Relaxed structures: Y3Sb2S

Films of Y3Sb2S with (10-10) faces were cut to different thicknesses. Each has the bulk's composition, and bare surfaces. Indices refer to the conventional cell of the ordered crystal (P-3m1). On the cubic axes of the simpler crystal in which S and Sb aren't told apart, (10-10) is of the type {211}. The in-plane lattice was held at the bulk's, and all atoms relaxed.

Y3Sb2S (P-3m1), relaxed in r2SCAN+rVV10:
{"group": "P-3m1", "cell": {"a": 4.221, "c": 10.32}, "sites": [["S", "1b", 0, 0, 0.5], ["Sb", "2d", "1/3", "2/3", 0.8224], ["Y", "1a", 0, 0, 0], ["Y", "2d", "1/3", "2/3", 0.3526]]}

The (10-10) surface of Y3Sb2S (P-3m1), 3.6 Å film, relaxed in r2SCAN:
6
Lattice="4.2381 0 0 0 10.3579 0 0 0 15.4077" pbc="T T F"
Sb 0 9.304 5.762
Y 0 6.903 7.243
Y 2.119 0 7.704
S 2.119 5.179 7.704
Y 0 3.455 8.165
Sb 0 1.054 9.645

The (10-10) surface of Y3Sb2S (P-3m1), 3.6 Å film, relaxed in PBEsol:
6
Lattice="4.1703 0 0 0 10.2457 0 0 0 15.4077" pbc="T T F"
Sb 0 9.176 5.762
Y 0 6.896 7.437
Y 2.085 0 7.704
S 2.085 5.123 7.704
Y 0 3.35 7.97
Sb 0 1.07 9.646

The (10-10) surface of Y3Sb2S (P-3m1), 7.2 Å film, relaxed in r2SCAN:
12
Lattice="4.2381 0 0 0 10.3579 0 0 0 19.0193" pbc="T T F"
Sb 0 8.048 6.432
Y 0 5.013 6.624
Y 2.119 9.849 7.727
S 2.119 5.455 8.084
Sb 0 1.726 8.204
Y 0 7.024 9.342
Y 2.119 3.334 9.677
Sb 2.119 8.632 10.815
S 0 4.903 10.936
Y 0 0.508 11.293
Y 2.119 5.345 12.395
Sb 2.119 2.31 12.588

The (10-10) surface of Y3Sb2S (P-3m1), 7.2 Å film, relaxed in PBEsol:
12
Lattice="4.1703 0 0 0 10.2457 0 0 0 19.0193" pbc="T T F"
Sb 0 7.895 6.448
Y 0 4.78 6.729
Y 2.085 9.728 7.819
S 2.085 5.455 8.09
Sb 0 1.726 8.156
Y 0 6.909 9.348
Y 2.085 3.337 9.671
S 0 4.791 10.929
Sb 2.085 8.52 10.863
Y 0 0.517 11.201
Y 2.085 5.466 12.29
Sb 2.085 2.35 12.572

The (10-10) surface of Y3Sb2S (P-3m1), 10.8 Å film, relaxed in r2SCAN:
18
Lattice="4.2381 0 0 0 10.3579 0 0 0 22.6308" pbc="T T F"
Sb 0 7.876 6.271
Y 0 4.662 6.686
Y 2.119 9.854 7.406
S 2.119 5.301 8.094
Sb 0 1.784 8.295
Y 0 6.814 9.161
Y 2.119 3.416 9.967
Sb 2.119 8.646 10.157
Y 0 0 11.315
S 0 5.179 11.315
Sb 2.119 1.712 12.474
Y 2.119 6.942 12.664
Y 0 3.544 13.47
Sb 0 8.574 14.336
S 2.119 5.057 14.537
Y 2.119 0.504 15.224
Y 0 5.696 15.944
Sb 0 2.482 16.36

The (10-10) surface of Y3Sb2S (P-3m1), 10.8 Å film, relaxed in PBEsol:
18
Lattice="4.1703 0 0 0 10.2457 0 0 0 22.6308" pbc="T T F"
Sb 0 7.783 6.309
Y 0 4.444 6.794
Y 2.085 9.786 7.49
S 2.085 5.27 8.079
Sb 0 1.745 8.413
Y 0 6.716 9.181
Y 2.085 3.484 10.052
Sb 2.085 8.545 10.166
Y 0 0 11.315
S 0 5.123 11.315
Sb 2.085 1.701 12.465
Y 2.085 6.761 12.579
Y 0 3.53 13.45
Sb 0 8.5 14.217
S 2.085 4.975 14.552
Y 2.085 0.46 15.141
Y 0 5.802 15.836
Sb 0 2.463 16.322

The (10-10) surface of Y3Sb2S (P-3m1), 14.4 Å film, relaxed in r2SCAN+rVV10:
24
Lattice="4.2207 0 0 0 10.3201 0 0 0 26.2424" pbc="T T F"
Sb 0 7.83 6.301
Y 0 4.626 6.701
Y 2.11 9.83 7.423
S 2.11 5.261 8.124
Sb 0 1.804 8.324
Y 0 6.776 9.194
Y 2.11 3.444 10.072
Sb 2.11 8.632 10.151
Y 0 0.141 11.197
S 0 5.081 11.358
Y 2.11 6.678 12.533
Sb 2.11 1.78 12.59
Y 0 3.642 13.709
Sb 0 8.54 13.653
S 2.11 5.239 14.884
Y 2.11 10.179 15.045
Sb 0 1.689 16.091
Y 0 6.876 16.171
Y 2.11 3.544 17.048
Sb 2.11 8.516 17.918
S 0 5.059 18.118
Y 0 0.49 18.819
Y 2.11 5.694 19.541
Sb 2.11 2.49 19.941
